Trigonal Ti4In2CN from first principles

The starting structure is that of Ti2AlN (P6_3/mmc), with half of the N replaced by C and Al replaced by In in one ordered arrangement.

How was it computed?
PBEsol: plane-wave DFT (VASP), gave the structure
MACE-MPA-0: machine-learned potential, relaxed for itself

Computing times, on virtual CPUs of a shared server
Method | k-points | One run
PBEsol (VASP) | 14×14×3 | 3 min on 2 CPUs
MACE-MPA-0 | n/a | under 1 s on 1 CPU
One run is the wall time to compute the 8-atom cell from scratch, at fixed geometry with those k-points, plus any analysis of its bands, orbitals and charges, which differs between methods.

The density of states is a broadened average over interpolated bands, and can be 20% or more from the value at the Fermi level itself. The formation energy's elemental references include diamond-cubic C.

Where are the atoms?
Trigonal, P-3m1 (No. 164), with a = 3.094 Å, c = 13.879 Å
C 1b (0, 0, 1/2)
N 1a (0, 0, 0)
Ti 2d (1/3, 2/3, 0.0767), 2d (1/3, 2/3, 0.4202)
In 2d (2/3, 1/3, 0.2479)

What is known of its stability?
At 0 K, MACE-MPA-0 finds no imaginary vibration in a supercell of 32 atoms.

What does the calculation predict?
Method | Formation energy (eV/atom) | Volume per atom (Å³) | Bulk modulus (GPa) | Density of states at E_F (states/eV per atom)
PBEsol | −1.000 | 14.38 | n/a | 0.40
MACE-MPA-0 | −0.908 | 14.92 | 144 | n/a

It has no band gap in PBEsol, and the states at the Fermi level are mainly Ti d.